Relaxed structures: Hf2Ti3VN6

One point defect at a time was put into Hf2Ti3VN6: V-on-Ti antisite (site 1 of 3); Hf-on-Ti antisite (site 2 of 3). The perfect cell has 24 atoms. Its lattice was held, and the atoms relaxed.

Hf2Ti3VN6 (Pm), spin-polarized, relaxed in r2SCAN:
{"group": "Pm", "cell": {"a": 4.356, "b": 4.352, "c": 6.873, "beta": 108.47}, "sites": [["Hf", "1b", 0.164, 0.5, 0.3281], ["Hf", "1b", 0.8353, 0.5, 0.6705], ["N", "1a", 0.1682, 0, 0.3364], ["N", "1a", 0.4981, 0, 0.9961], ["N", "1a", 0.8342, 0, 0.6684], ["N", "1b", 0.3354, 0.5, 0.6708], ["N", "1b", 0.665, 0.5, 0.33], ["N", "1b", 0, 0.5, 0.9999], ["Ti", "1a", 0.003, 0, 0.0062], ["Ti", "1a", 0.3358, 0, 0.6716], ["Ti", "1b", 0.5007, 0.5, 0.0014], ["V", "1a", 0.6603, 0, 0.3206]]}

A neutral V-on-Ti antisite (site 1 of 3) in Hf2Ti3VN6 (Pm), 24-atom cell, spin-polarized, relaxed in r2SCAN:
24
Lattice="-4.3517 4.356 0 4.3517 4.356 0 0 -2.178 -6.5191" pbc="T T T"
V 0 -2.169 -6.51
N 0 0.005 -6.511
N -2.169 2.178 -6.515
N 2.169 2.178 -6.515
N 0 4.356 -6.489
Ti 0 0.013 -4.422
Hf -2.186 2.177 -4.369
N 0 2.173 -4.362
Hf 2.186 2.177 -4.369
Ti 0 4.336 -4.4
N -2.178 4.355 -4.37
N 2.178 4.355 -4.37
N 0 6.536 -4.334
N 0 -0.004 -2.198
N -2.18 2.178 -2.153
N 2.18 2.178 -2.153
N 0 4.363 -2.204
V 0 2.205 -2.116
Hf -2.197 4.356 -2.128
Hf 2.197 4.356 -2.128
V 0 6.506 -2.057
Ti -2.177 2.177 -0.024
Ti 2.177 2.177 -0.024
Ti 0 4.357 -0.028

A neutral V-on-Ti antisite (site 1 of 3) in Hf2Ti3VN6 (Pm), 24-atom cell, spin-polarized, relaxed in PBEsol (doubtful: it relaxed to a cell whose proportions differ from the given one's by over 8%):
24
Lattice="-4.3092 4.3153 0 4.3092 4.3153 0 0 -2.1577 -6.463" pbc="T T T"
N 0 -0.016 -6.447
N 0 4.322 -6.439
Ti 0 0.001 -4.389
Ti 0 4.315 -4.385
Hf -2.167 2.158 -4.339
N 0 2.157 -4.304
Hf 2.167 2.158 -4.339
N -2.154 4.316 -4.347
N 2.154 4.316 -4.347
N 0 6.474 -4.309
N 0 -0.004 -2.208
N 0 4.323 -2.197
N -2.159 2.158 -2.131
N 2.159 2.158 -2.131
Hf -2.171 4.316 -2.12
Hf 2.171 4.316 -2.12
V 0 2.17 -1.982
V 0 6.475 -1.951
V 0 -0.015 -0.06
Ti -2.158 2.159 -0.02
Ti 2.158 2.159 -0.02
N -2.149 4.316 -0.002
Ti 0 4.314 -0.043
N 2.149 4.316 -0.002

A neutral Hf-on-Ti antisite (site 2 of 3) in Hf2Ti3VN6 (Pm), 24-atom cell, spin-polarized, relaxed in r2SCAN:
24
Lattice="-4.3517 4.356 0 4.3517 4.356 0 0 -2.178 -6.5191" pbc="T T T"
N 0.03 0.001 -6.498
Ti 2.176 0.002 -6.514
N 2.176 2.157 -6.514
N -0.03 4.357 -6.498
Hf -2.176 2.198 -4.356
N 0 2.178 -4.361
Hf 2.176 2.158 -4.356
N -2.176 4.356 -4.372
N 0 6.534 -4.361
Ti 0.029 0 -4.329
Ti -0.029 4.356 -4.329
N 2.176 4.356 -4.347
N -0.001 0 -2.182
N -2.176 2.176 -2.18
Hf 2.176 4.328 -2.155
Hf -2.176 4.383 -2.156
N 0.001 4.356 -2.182
V 0.005 2.178 -2.142
N 2.176 2.179 -2.144
V -0.005 6.534 -2.142
Ti 0.001 0 -0.048
Hf -2.176 2.177 -0.013
N -2.176 4.378 -0.001
Ti -0.001 4.356 -0.048

A neutral Hf-on-Ti antisite (site 2 of 3) in Hf2Ti3VN6 (Pm), 24-atom cell, spin-polarized, relaxed in PBEsol (doubtful: it relaxed to a cell whose proportions differ from the given one's by over 8%):
24
Lattice="-4.3092 4.3153 0 4.3092 4.3153 0 0 -2.1577 -6.463" pbc="T T T"
N 2.155 2.124 -6.458
N 0.038 0 -6.449
N -0.038 4.315 -6.449
Ti 0.019 0 -4.3
Hf 2.155 2.143 -4.307
Hf -2.155 2.173 -4.316
N 0.001 2.158 -4.308
N -2.155 4.315 -4.35
Ti -0.019 4.315 -4.3
N 2.155 4.315 -4.31
N -0.001 6.473 -4.308
N 0 0 -2.176
N -2.155 2.157 -2.165
N 0 4.316 -2.176
V 0.016 2.158 -2.081
N 2.155 2.158 -2.116
Hf -2.155 4.332 -2.147
Hf 2.155 4.298 -2.14
V -0.016 6.473 -2.081
Ti 0 0 -0.057
Ti 0 4.315 -0.057
Hf -2.155 2.157 -0.017
Ti 2.155 2.158 -0.017
N -2.155 4.349 -0.007
